Relaxed structures: HfPtS4

Biaxial strain was applied to a sheet of HfPtS4 in its plane. Positive strain is tensile. Only the atoms relaxed in the strained cells.

A sheet of HfPtS4, +0.5% biaxial strain in its plane, relaxed in PBEsol (Quantum ESPRESSO):
6
Lattice="-5.8891 0 0 0 -3.592 0 0 0 15.8647" pbc="T T F"
S -3.968 0 6.463
S -0.808 -1.796 6.555
Hf -2.945 -1.796 7.932
Pt 0 0 7.932
S -5.081 -1.796 9.31
S -1.921 0 9.402

A sheet of HfPtS4, +1% biaxial strain in its plane, relaxed in PBEsol (Quantum ESPRESSO):
6
Lattice="-5.9184 0 0 0 -3.6099 0 0 0 15.8647" pbc="T T F"
S -3.99 0 6.472
S -0.812 -1.805 6.565
Hf -2.959 -1.805 7.932
Pt 0 0 7.932
S -5.106 -1.805 9.3
S -1.929 0 9.393

A sheet of HfPtS4, +1.5% biaxial strain in its plane, relaxed in PBEsol (Quantum ESPRESSO):
6
Lattice="-5.9477 0 0 0 -3.6278 0 0 0 15.8647" pbc="T T F"
S -4.011 0 6.482
S -0.816 -1.814 6.575
Hf -2.974 -1.814 7.932
Pt 0 0 7.932
S -5.131 -1.814 9.29
S -1.936 0 9.383
